Relaxed structures: Be

Hydrostatic pressure was applied to Be. The atoms and the lattice relaxed at each pressure.

Be (P63/mmc), relaxed in r2SCAN+D4 (VASP):
{"group": "P6_3/mmc", "cell": {"a": 2.255, "c": 3.57}, "sites": [["Be", "2d", "1/3", "2/3", 0.75]]}

Be (P63/mmc), at 1.5 GPa, relaxed in PBEsol (VASP):
{"group": "P6_3/mmc", "cell": {"a": 2.246, "c": 3.555}, "sites": [["Be", "2d", "1/3", "2/3", 0.75]]}

Be (P63/mmc), at 1.5 GPa, relaxed in r2SCAN+D4 (VASP):
{"group": "P6_3/mmc", "cell": {"a": 2.246, "c": 3.557}, "sites": [["Be", "2d", "1/3", "2/3", 0.75]]}

Be (P63/mmc), at 3 GPa, relaxed in PBEsol (VASP):
{"group": "P6_3/mmc", "cell": {"a": 2.237, "c": 3.542}, "sites": [["Be", "2d", "1/3", "2/3", 0.75]]}

Be (P63/mmc), at 3 GPa, relaxed in r2SCAN+D4 (VASP):
{"group": "P6_3/mmc", "cell": {"a": 2.237, "c": 3.545}, "sites": [["Be", "2d", "1/3", "2/3", 0.75]]}

Be (P63/mmc), at 4.5 GPa, relaxed in PBEsol (VASP):
{"group": "P6_3/mmc", "cell": {"a": 2.228, "c": 3.53}, "sites": [["Be", "2d", "1/3", "2/3", 0.75]]}

Be (P63/mmc), at 4.5 GPa, relaxed in r2SCAN+D4 (VASP):
{"group": "P6_3/mmc", "cell": {"a": 2.229, "c": 3.533}, "sites": [["Be", "2d", "1/3", "2/3", 0.75]]}

Be (P63/mmc), at 6 GPa, relaxed in PBEsol (VASP):
{"group": "P6_3/mmc", "cell": {"a": 2.22, "c": 3.518}, "sites": [["Be", "2d", "1/3", "2/3", 0.75]]}

Be (P63/mmc), at 6 GPa, relaxed in PBE (Quantum ESPRESSO):
{"group": "P6_3/mmc", "cell": {"a": 2.225, "c": 3.524}, "sites": [["Be", "2d", "1/3", "2/3", 0.75]]}

Be (P63/mmc), at 6 GPa, relaxed in r2SCAN+D4 (VASP):
{"group": "P6_3/mmc", "cell": {"a": 2.221, "c": 3.521}, "sites": [["Be", "2d", "1/3", "2/3", 0.75]]}
